YGaAlN3 (I4mm)

YGaAlN3 was built from YScAlN3 (I4mm; itself made from ScN by substitution) by replacing Sc by Ga.

PBEsol: plane-wave DFT (Quantum ESPRESSO), gave the structure
SevenNet-0+D3(BJ): machine-learned potential, relaxed for itself

Computing times, on virtual CPUs of a shared server
Method | k-points | One run
PBEsol (Quantum ESPRESSO) | 9×9×9 | 1.7 min on 6 CPUs
SevenNet-0+D3(BJ) | n/a | under 1 s on 1 CPU
One run is the wall time to compute the 6-atom cell from scratch, at fixed geometry with those k-points, plus any analysis of its bands, orbitals and charges, which differs between methods.

A machine-learned potential finds that this structure, once disturbed, distorts and gains at least 200 meV per atom.

The crystal is tetragonal (I4mm). Its primitive cell in POSCAR format:
YGaAlN3
1.0
-1.5971 1.5971 6.5427
1.5971 -1.5971 6.5427
1.5971 1.5971 -6.5427
N Al Ga Y
3 1 1 1
Direct
0.8461 0.8461 0
0.1499 0.1499 0
0.4913 0.4913 0
0.9977 0.9977 0
0.3454 0.3454 0
0.6695 0.6695 0

Y has 6 N at 2.27 to 2.33 Å; Al has 6 N at 1.98 to 2.26 Å; Ga has 5 N at 1.91 to 2.26 Å.

Band gap (eV): PBEsol gives 0.77
Formation energy (eV/atom): PBEsol gives −0.918, SevenNet-0+D3(BJ) gives −0.991
Volume per atom (Å³): PBEsol gives 11.13, SevenNet-0+D3(BJ) gives 11.24

In PBEsol the gap is direct; the valence edge is mainly N p.

At 0 K, SevenNet-0+D3(BJ) finds it unstable, with imaginary vibration at the zone centre (down to 196i cm⁻¹).